Relaxed structures: Co2Pt

The amount of Cu in Co2Pt was varied, by putting it in place of one Pt atom in cells of 27 and 12 atoms. In each cell the atoms and the lattice relaxed.

Cu substituting for Pt in Co2Pt (P-3m1), 11.1% Cu, spin-polarized, relaxed in PBEsol (Quantum ESPRESSO):
{"group": "R-3m", "cell": {"a": 7.796, "c": 18.644}, "sites": [["Co", "18h", 0.109, 0.5545, 0.2168], ["Co", "18h", 0.1107, 0.2213, 0.8833], ["Co", "18h", 0.111, 0.2221, 0.2171], ["Cu", "3a", 0, 0, 0], ["Pt", "6c", 0, 0, 0.3337], ["Pt", "18f", 0, 0.3301, 0]]}

Cu substituting for Pt in Co2Pt (P-3m1), 25% Cu, spin-polarized, relaxed in PBEsol (Quantum ESPRESSO):
{"group": "P-3m1", "cell": {"a": 5.157, "c": 6.207}, "sites": [["Co", "2d", "1/3", "2/3", 0.6517], ["Co", "6i", 0.1649, 0.3297, 0.3487], ["Cu", "1a", 0, 0, 0], ["Pt", "3e", 0, 0.5, 0]]}
